Hexagonal BaMgSe2 from first principles

BaMgSe2 was derived from BaCaS2 (P63/mmc) by replacing S by Se, then replacing Ca by Mg.

Structure relaxed by HSE06 in our DFT code. Relaxed separately: r2SCAN (our DFT code), the hybrid HSE12+SOC (our DFT code) and the machine-learned potential MACE-MPA-0.

Computing times, on virtual CPUs of a shared AMD EPYC server
Method | k-points | One run
HSE06 (our DFT code) | 7×7×2 | 36 s on 4 CPUs
r2SCAN (our DFT code) | 7×7×2 | 37 s on 1 CPU
SCAN (VASP) | 7×7×2 | not given
HSE12+SOC (our DFT code) | 4×4×1 | 2.4 min on 2 CPUs
MACE-MPA-0 | n/a | under 1 s on 1 CPU
One run is the wall time to compute the 8-atom cell from scratch, at fixed geometry with those k-points, plus any analysis of its bands, orbitals and charges, which differs between methods. Semilocal runs correct the energies, forces and stresses of HSE12+SOC (our DFT code) for a coarse k-mesh, and a single run's time leaves them out.

HSE12 is a refit of the screened hybrid HSE06, with more exact exchange.

The crystal is hexagonal (P63/mmc). Its primitive cell in fractional coordinates:
a, b, c = 4.217, 4.217, 14.219 Å; α, β, γ = 90°, 90°, 120°
Se 0.3333 0.6667 0.6019
Se 0.6667 0.3333 0.3981
Se 0.6667 0.3333 0.1019
Se 0.3333 0.6667 0.8981
Mg 0 0 0
Mg 0 0 0.5
Ba 0.3333 0.6667 0.25
Ba 0.6667 0.3333 0.75

Ba has 6 Se at 3.22 Å; Mg has 6 Se at 2.83 Å.

Property | HSE06 | r2SCAN | HSE12+SOC | MACE-MPA-0
Band gap (eV) | 2.58 | 2.16 | 2.81 | n/a
Formation energy (eV/atom) | −1.728 | −1.801 | n/a | −1.540
Volume per atom (Å³) | 27.38 | 27.54 | 27.32 | 28.22
Bulk modulus (GPa) | n/a | n/a | 49 | 49
Harmonic-mean electron mass (m_e) | n/a | 0.652 | n/a | n/a
Harmonic-mean hole mass (m_e) | n/a | 0.40 | 0.37 | n/a
Shear modulus (GPa) | n/a | n/a | 24 | 21
Debye temperature from elasticity (K) | n/a | n/a | 243 | 230
Highest TO phonon at Γ (cm⁻¹) | 279 | 278 | 281 | 255

In HSE06 the gap is nearly direct. LDA in the program Quantum ESPRESSO disagrees on the harmonic-mean electron mass, giving 0.178 m_e.

At 0 K, HSE06 finds no imaginary vibration at the zone centre.